Relaxed structures: GeSe2

The amount of Sb in GeSe2 was varied, by putting it in place of one Ge atom (site 1 of 2) in cells of 36 and 18 atoms. In each cell the atoms and the lattice relaxed.

GeSe2 (Fdd2), relaxed in PBE (GPAW):
{"group": "Fdd2", "cell": {"a": 11.781, "b": 24.189, "c": 8.604}, "sites": [["Ge", "8a", 0, 0, 0.9839], ["Ge", "16b", 0.1159, 0.3879, 0.2485], ["Se", "16b", 0.0402, 0.0731, 0.1654], ["Se", "16b", 0.0823, 0.2284, 0.087], ["Se", "16b", 0.0843, 0.129, 0.7291]]}

Sb substituting for Ge (site 1 of 2) in GeSe2 (Fdd2), 8.33% Sb, spin-polarized, relaxed in PBE (GPAW):
36
Lattice="0 0 -8.5113 11.798 -0.1713 0 -5.7198 -12.1824 0" pbc="T T T"
Ge 4.479 -8.963 -8.455
Ge 1.6 -3.391 -8.455
Se 2.111 -9.295 -8.263
Se 3.967 -3.059 -8.263
Ge 0 0 -8.27
Se -3.428 -7.818 -7.995
Se 9.507 -4.536 -7.995
Se -3.75 -11.647 -6.985
Se 9.829 -0.707 -6.985
Ge -4.344 -9.389 -6.457
Ge 10.422 -2.964 -6.457
Se 5.086 -9.246 -6.152
Se 0.992 -3.108 -6.152
Sb -2.86 -6.091 -6.073
Se -0.376 -10.593 -5.699
Se 6.454 -1.76 -5.699
Se -0.353 -6.859 -5.214
Se 6.431 -5.495 -5.214
Ge -1.23 -8.851 -4.309
Ge 7.308 -3.503 -4.309
Se -3.653 -8.793 -4.219
Se 9.731 -3.561 -4.219
Ge 5.899 -0.086 -4.079
Se 2.61 -7.945 -3.487
Se 3.468 -4.409 -3.487
Se 2.156 -11.712 -2.834
Se 3.922 -0.641 -2.834
Ge 1.525 -9.538 -2.061
Ge 4.553 -2.816 -2.061
Se -0.84 -9.194 -1.965
Se 6.919 -3.16 -1.965
Ge 3.039 -6.177 -1.899
Se 5.597 -10.579 -1.335
Se 0.481 -1.775 -1.335
Se 5.054 -6.752 -0.698
Se 1.024 -5.602 -0.698

Sb substituting for Ge (site 1 of 2) in GeSe2 (Fdd2), 16.7% Sb, spin-polarized, relaxed in PBE (GPAW):
18
Lattice="6.1531 -0.1631 3.8823 6.1531 -0.1631 -3.8823 -0.3347 12.3788 3.8823" pbc="T T T"
Ge 6.153 -0.163 -3.672
Ge 7.634 2.636 -1.922
Se 5.284 2.95 -1.556
Se 6.465 6.734 -0.946
Ge 7.239 8.743 0.015
Se 8.469 3.25 0.26
Se 2.33 4.355 0.355
Se 3.489 7.86 0.355
Se 2 0.527 1.45
Se 3.819 11.689 1.45
Ge 4.338 9.417 1.96
Sb 2.909 6.108 2.286
Se 6.687 9.103 2.326
Se 5.561 1.542 2.501
Se 5.507 5.319 2.936
Ge 4.733 3.31 3.897
Se 3.502 8.802 4.143
Se 6.411 10.51 6.383
